Computed properties of TaAu8 (I4/mmm)

The starting structure is a calculated one from the Alexandria database (agm005504023).

Method
The geometry is from r2SCAN (VASP, 500 eV cutoff) under symmetry constraints. Values from PBEsol (VASP) follow a separate relaxation.

Computing times, on virtual CPUs of a shared Intel Xeon server
Method | k-points | One run
r2SCAN (VASP) | 11×11×11 | not given
r2SCAN (GPAW) | 11×11×11 | 14 min on 8 CPUs
PBEsol (VASP) | 11×11×11 | not given
LAK (VASP) | 11×11×11 | not given
TM (VASP) | 11×11×11 | not given
One run is the wall time to compute the 9-atom cell from scratch, at fixed geometry with those k-points, plus any analysis of its bands, orbitals and charges, which differs between methods.

A machine-learned potential finds that this structure, once disturbed, distorts and gains at least 35 meV per atom. The density of states is a broadened average over interpolated bands, and can be 20% or more from the value at the Fermi level itself.

Structure
The crystal is tetragonal (I4/mmm). Its primitive cell in JSON:
{"lattice_angstrom": [[0.0, 0.0, -2.8614], [5.2904, -5.2904, -1.4307], [-5.2904, -5.2904, 1.4307]], "species": ["Ta", "Au", "Au", "Au", "Au", "Au", "Au", "Au", "Au"], "fractional": [[0.0, 0.0, 0.0], [0.6639, 0.0, 0.3278], [0.3361, 0.0, 0.6722], [0.3361, 0.3278, 0.0], [0.6639, 0.6722, 0.0], [0.6656, 0.3344, 0.6656], [0.3344, 0.6656, 0.3344], [0.0, 0.6656, 0.6656], [0.0, 0.3344, 0.3344]]}

Stability
In r2SCAN it is unstable against its elements.

Properties
Property | Method and value
Formation energy (eV/atom) | r2SCAN gives 0.038, PBEsol gives 0.031
Volume per atom (Å³) | r2SCAN gives 17.80, PBEsol gives 17.22
Density of states at E_F (states/eV per atom) | r2SCAN gives 0.37, PBEsol gives 0.40

It has no band gap in r2SCAN, and the states at the Fermi level are mainly Au d and Ta d. The machine-learned potential SevenNet-0 has no result, as its cell changes shape by over a third as it relaxes.